Relaxed structures: Pd4Au3

Films of Pd4Au3 were cut with (001), (010) or (110) faces. Each has the bulk's composition, and bare surfaces. Indices refer to the conventional cell of the ordered crystal (Immm). On the cubic axes of the simpler crystal in which Pd and Au aren't told apart, (001) is of the type {110}, (010) is of the type {100} and (110) is of the type {111}. The in-plane lattice was held at the bulk's, and all atoms relaxed.

The (001) surface of Pd4Au3 (Immm), 9.9 Å film, relaxed in r2SCAN:
7
Lattice="3.9874 0 0 0 2.8201 0 0 0 21.485" pbc="T T F"
Pd 0 0 6.576
Au 1.994 1.41 7.825
Pd 0 0 9.326
Au 1.994 1.41 10.742
Pd 0 0 12.159
Au 1.994 1.41 13.66
Pd 0 0 14.909

The (001) surface of Pd4Au3 (Immm), 9.9 Å film, relaxed in PBEsol:
7
Lattice="3.9464 0 0 0 2.7981 0 0 0 21.485" pbc="T T F"
Pd 0 0 6.617
Au 1.973 1.399 7.86
Pd 0 0 9.34
Au 1.973 1.399 10.742
Pd 0 0 12.145
Au 1.973 1.399 13.625
Pd 0 0 14.868

The (110) surface of Pd4Au3 (Immm), 11.4 Å film, relaxed in r2SCAN:
35
Lattice="10.2513 0.0005 0 -1.1636 4.7432 0 0 0 22.1303" pbc="T T F"
Au 7.085 0.879 6.416
Au -0.382 1.558 6.405
Au 2.401 2.244 6.416
Pd 4.356 0.232 6.495
Pd 5.119 2.933 6.495
Pd 7.894 3.606 6.472
Pd 0.422 4.287 6.472
Pd 8.665 0.472 8.756
Pd 1.188 1.152 8.756
Pd 3.956 1.832 8.777
Au 6.687 2.494 8.765
Au -0.779 3.177 8.759
Au 2.006 3.86 8.765
Pd 4.733 4.537 8.777
Au -0.004 0.017 11.065
Au 2.779 0.7 11.065
Pd 5.508 1.37 11.065
Pd 8.28 2.049 11.065
Pd 0.8 2.729 11.065
Pd 3.571 3.409 11.065
Au 6.301 4.078 11.065
Pd 4.346 0.241 13.354
Au 7.073 0.918 13.365
Au -0.393 1.601 13.372
Au 2.392 2.284 13.365
Pd 5.123 2.946 13.354
Pd 7.892 3.626 13.375
Pd 0.414 4.306 13.375
Pd 3.96 1.845 15.636
Pd 4.723 4.546 15.636
Pd 8.658 0.491 15.658
Pd 1.186 1.173 15.658
Au 6.679 2.534 15.714
Au -0.79 3.22 15.725
Au 1.995 3.899 15.714

The (110) surface of Pd4Au3 (Immm), 11.4 Å film, relaxed in PBEsol:
35
Lattice="10.1522 0 0 -1.1526 4.6984 0 0 0 22.1303" pbc="T T F"
Au -0.376 1.533 6.445
Pd 4.314 0.214 6.533
Au 7.02 0.858 6.457
Au 2.379 2.211 6.457
Pd 5.076 2.891 6.533
Pd 7.821 3.559 6.509
Pd 0.42 4.234 6.509
Pd 8.585 0.454 8.775
Pd 1.179 1.128 8.775
Pd 3.921 1.803 8.794
Au 6.628 2.458 8.784
Au -0.769 3.134 8.778
Au 1.987 3.81 8.784
Pd 4.689 4.482 8.794
Au -0.004 0.017 11.065
Au 2.751 0.693 11.065
Pd 5.456 1.356 11.065
Pd 8.2 2.03 11.065
Pd 0.792 2.703 11.065
Pd 3.536 3.376 11.065
Au 6.24 4.04 11.065
Pd 4.302 0.25 13.336
Au 7.004 0.922 13.346
Au 2.364 2.274 13.346
Pd 5.07 2.929 13.336
Au -0.392 1.598 13.353
Pd 7.812 3.604 13.355
Pd 0.406 4.278 13.355
Pd 8.572 0.499 15.621
Pd 1.17 1.174 15.621
Pd 3.915 1.841 15.597
Pd 4.677 4.519 15.597
Au 6.612 2.522 15.674
Au -0.785 3.2 15.686
Au 1.971 3.874 15.674
